Relaxed structures: Cu7Al3

Films of Cu7Al3 with (110) faces were cut to different thicknesses. Each has the bulk's composition, and bare surfaces. Indices refer to the conventional cell of the ordered crystal (C2/m). On the cubic axes of the simpler crystal in which Al and Cu aren't told apart, (110) is of the type {511}. The in-plane lattice was held at the bulk's, and all atoms relaxed.

The (110) surface of Cu7Al3 (C2/m), 3.6 Å film, relaxed in PBEsol:
10
Lattice="5.1171 -0.016 0 -1.6883 6.6547 0 0 0 15.8732" pbc="T T F"
Al 0.455 3.469 6.903
Cu 3.005 3.512 6.888
Cu -0.727 5.704 6.906
Cu 1.836 5.7 6.872
Cu -0.003 1.042 7.937
Al 2.555 1.034 7.937
Cu 1.586 3.024 9.001
Cu 4.149 3.019 8.967
Cu 0.417 5.211 8.985
Al 2.967 5.255 8.97

The (110) surface of Cu7Al3 (C2/m), 7.1 Å film, relaxed in PBEsol:
20
Lattice="5.1171 -0.016 0 -1.6883 6.6547 0 0 0 19.4468" pbc="T T F"
Cu -0.53 5.161 6.557
Cu 2.023 5.201 6.629
Al 0.605 3.007 7.133
Cu 3.179 2.932 7.207
Al 2.071 0.642 7.626
Cu 4.614 0.763 7.685
Al 3.449 5.059 8.594
Cu 0.896 4.988 8.723
Cu 1.846 2.664 9.473
Cu 4.402 2.685 9.453
Cu 0.706 0.426 9.994
Cu 3.261 0.447 9.973
Cu 2.523 4.778 10.724
Al -0.03 4.707 10.853
Cu 0.494 2.349 11.762
Al 3.036 2.47 11.821
Cu 1.928 0.179 12.24
Al 4.502 0.104 12.313
Cu 1.395 4.565 12.818
Cu -1.168 4.621 12.89

The (110) surface of Cu7Al3 (C2/m), 10.7 Å film, relaxed in PBEsol:
30
Lattice="5.1171 -0.016 0 -1.6883 6.6547 0 0 0 23.0205" pbc="T T F"
Cu -0.412 5.912 6.702
Cu 2.151 5.93 6.711
Al -0.106 3.493 7.147
Cu 2.431 3.568 7.325
Al 2.567 1.097 7.8
Cu 0.01 1.105 7.871
Al 3.49 5.311 8.719
Cu 0.958 5.226 8.764
Cu 3.776 2.794 9.344
Cu 1.204 2.758 9.354
Cu 1.368 0.349 10.062
Cu 3.902 0.384 10.054
Cu 2.407 4.521 10.821
Al -0.105 4.466 10.853
Cu -0.007 2.085 11.51
Al 2.552 2.077 11.51
Cu 1.008 6.288 12.199
Al -1.596 6.358 12.168
Cu 1.202 3.769 12.966
Cu 3.736 3.804 12.959
Cu 1.328 1.36 13.676
Cu 3.9 1.396 13.666
Al -0.074 5.497 14.302
Cu 2.458 5.582 14.257
Cu -0.023 3.065 15.149
Al 2.537 3.057 15.22
Cu 2.673 0.586 15.696
Al 0.093 0.677 15.873
Cu 1.265 4.878 16.309
Cu 3.828 4.896 16.318

The (110) surface of Cu7Al3 (C2/m), 14.3 Å film, relaxed in PBEsol:
40
Lattice="5.1171 -0.016 0 -1.6883 6.6547 0 0 0 26.5941" pbc="T T F"
Cu 2.086 5.615 6.729
Cu -0.479 5.657 6.718
Al 0.645 3.427 6.989
Cu 3.229 3.367 7.027
Al 2.501 0.988 7.708
Cu -0.066 1.057 7.766
Al 3.418 5.224 8.728
Cu 0.879 5.224 8.843
Cu 3.988 2.748 9.297
Cu 1.412 2.764 9.302
Cu 1.284 0.374 10.031
Cu 3.846 0.365 10.047
Al -0.142 4.451 10.875
Cu 2.382 4.522 10.852
Cu 0.061 2.074 11.488
Al 2.621 2.089 11.471
Cu 0.96 6.275 12.207
Al 3.48 6.325 12.197
Cu 1.191 3.794 12.98
Cu 3.737 3.836 12.975
Cu 1.364 1.36 13.619
Cu 3.909 1.402 13.614
Al -0.068 5.525 14.397
Cu 2.453 5.576 14.387
Cu -0.077 3.138 15.106
Al 2.48 3.107 15.123
Cu 2.719 0.674 15.742
Al 0.126 0.761 15.719
Cu 1.254 4.831 16.547
Cu 3.817 4.822 16.563
Cu 1.113 2.448 17.297
Cu 3.689 2.432 17.292
Cu 2.533 6.626 17.752
Al -0.005 6.626 17.867
Cu 0.05 4.155 18.828
Al 2.6 4.208 18.886
Cu 1.872 1.829 19.567
Al 4.456 1.769 19.605
Cu -1.226 6.21 19.876
Cu 1.326 6.235 19.865
